Relaxed structures: CdSnS3

In CdSnS3, one Sn atom in 6 was replaced by Sb, Hf or Bi. All runs used one cell of 30 atoms, in which the atoms and the lattice relaxed.

Sb substituting for Sn in CdSnS3 (R32), 1 in 6, relaxed in PBEsol (VASP):
30
Lattice="3.3062 5.7266 0 3.3062 -5.7266 0 0 0 -17.5468" pbc="T T T"
Sn 3.306 -1.909 -16.406
Cd 0 0 -15.642
S 4.262 -3.573 -14.643
S 1.387 -1.904 -14.643
S 4.27 -0.249 -14.643
Cd 3.306 1.909 -13.642
Sn 3.306 -1.909 -12.872
S 2.353 0.151 -11.71
S 5.306 1.962 -11.71
S 2.26 3.613 -11.71
Sb 0 0 -10.53
Cd 3.306 1.909 -9.776
S 4.683 0.002 -8.745
S 0.966 1.671 -8.745
S 4.27 4.054 -8.745
Cd 3.306 -1.909 -7.731
Sn 0 0 -6.979
S 2.29 -3.672 -5.838
S 5.341 -1.907 -5.838
S 2.287 -0.147 -5.838
Sn 3.306 1.909 -4.691
Cd 3.306 -1.909 -3.893
S 4.267 0.252 -2.928
S 1.391 1.905 -2.928
S 4.261 3.569 -2.928
Cd 0 0 -1.932
Sn 3.306 1.909 -1.151
S 2.29 -3.962 -0.014
S 5.592 -1.763 -0.014
S 2.037 -0.002 -0.014

Hf substituting for Sn in CdSnS3 (R32), 1 in 6, relaxed in PBEsol (VASP):
30
Lattice="3.294 5.7053 0 3.294 -5.7053 0 0 0 -17.4876" pbc="T T T"
Sn 3.294 -1.902 -16.348
Cd 0 0 -15.532
S 4.279 -3.55 -14.581
S 1.374 -1.931 -14.581
S 4.229 -0.224 -14.581
Cd 3.294 1.902 -13.474
Sn 3.294 -1.902 -12.835
S 2.245 0.101 -11.638
S 5.378 1.894 -11.638
S 2.259 3.71 -11.638
Hf 0 0 -10.569
Cd 3.294 1.902 -9.62
S 4.208 -4.057 -8.79
S 0.971 -1.616 -8.79
S 4.703 -0.032 -8.79
Cd 3.294 -1.902 -7.75
Sn 0 0 -6.985
S 2.279 -3.657 -5.84
S 5.321 -1.903 -5.84
S 2.282 -0.146 -5.84
Sn 3.294 1.902 -4.686
Cd 3.294 -1.902 -3.906
S 4.248 0.248 -2.919
S 1.385 1.902 -2.919
S 4.249 3.555 -2.919
Cd 0 0 -1.929
Sn 3.294 1.902 -1.142
S 2.285 -3.956 0
S 5.578 -1.748 0
S 2.019 -0.001 0

Bi substituting for Sn in CdSnS3 (R32), 1 in 6, relaxed in PBEsol (VASP):
30
Lattice="3.3134 5.739 0 3.3134 -5.739 0 0 0 -17.6149" pbc="T T T"
Sn 3.313 -1.913 -16.492
Cd 0 0 -15.747
S 4.267 -3.586 -14.734
S 1.388 -1.903 -14.734
S 4.285 -0.251 -14.734
Cd 3.313 1.913 -13.706
Sn 3.313 -1.913 -12.963
S 2.502 0.156 -11.759
S 5.24 2.089 -11.759
S 2.197 3.494 -11.759
Bi 0 0 -10.673
Cd 3.313 1.913 -9.667
S 4.272 -4.042 -8.739
S 0.991 -1.679 -8.739
S 4.678 -0.019 -8.739
Cd 3.313 -1.913 -7.698
Sn 0 0 -7.024
S 2.302 -3.697 -5.827
S 5.364 -1.897 -5.827
S 2.274 -0.145 -5.827
Sn 3.313 1.913 -4.71
Cd 3.313 -1.913 -3.897
S 4.272 0.254 -2.936
S 1.397 1.912 -2.936
S 4.271 3.573 -2.936
Cd 0 0 -1.965
Sn 3.313 1.913 -1.166
S 2.296 -3.966 -0.035
S 5.6 -1.768 -0.035
S 2.044 -0.005 -0.035
